Computed properties of IrPTe (Pca21)

The starting structure is a calculated one from the Alexandria database (agm002306841).

Structure relaxed by HSE06 in our DFT code. Also run on that structure: G0W0@r2SCAN (VASP) and r2SCAN+SOC (our DFT code). Relaxed separately: r2SCAN (our DFT code).

Computing times, on virtual CPUs of a shared AMD EPYC server
Method | k-points | One run
HSE06 (our DFT code) | 5×5×5 | 82 s on 6 CPUs
r2SCAN (our DFT code) | 5×5×5 | 93 s on 1 CPU
r2SCAN+SOC (our DFT code) | 5×5×5 | 1.7 min on 2 CPUs
SCAN+rVV10 (VASP) | 5×5×5 | not given
HISS (our DFT code) | 3×3×3 | 62 s on 2 CPUs
G0W0@r2SCAN (VASP) | 3×3×3 | not given
evGW0@r2SCAN (VASP) | 3×3×3 | not given
One run is the wall time to compute the 12-atom cell from scratch, at fixed geometry with those k-points, plus any analysis of its bands, orbitals and charges, which differs between methods. Semilocal runs correct the energies, forces and stresses of HISS (our DFT code) for a coarse k-mesh, and a single run's time leaves them out.

The G0W0@r2SCAN k-mesh misses a band edge, which was reached by a step of 0.10 eV along the r2SCAN bands. The formation energy's elemental references include orthorhombic P.

Property | HSE06 | G0W0@r2SCAN | r2SCAN | r2SCAN+SOC
Band gap (eV) | 1.39 | 1.02 | 0.93 | 0.89
Formation energy (eV/atom) | −0.704 | n/a | −0.581 | n/a
Volume per atom (Å³) | 18.33 | n/a | 18.67 | n/a
Harmonic-mean electron mass (m_e) | n/a | n/a | 0.613 | 0.582
Harmonic-mean hole mass (m_e) | n/a | n/a | 0.43 | 0.42

In HSE06 the gap is indirect. The self-consistent evGW0@r2SCAN in the program VASP gives a band gap of 1.04 eV.

At 0 K, PBEsol in our DFT code finds no imaginary vibration at the zone centre.

Orthorhombic, Pca21 (No. 29), with a = 6.029 Å, b = 6.057 Å, c = 6.022 Å
P 4a (0.122, 0.119, 0.370)
Te 4a (0.116, 0.641, 0.108)
Ir 4a (0.481, 0.224, 0.499)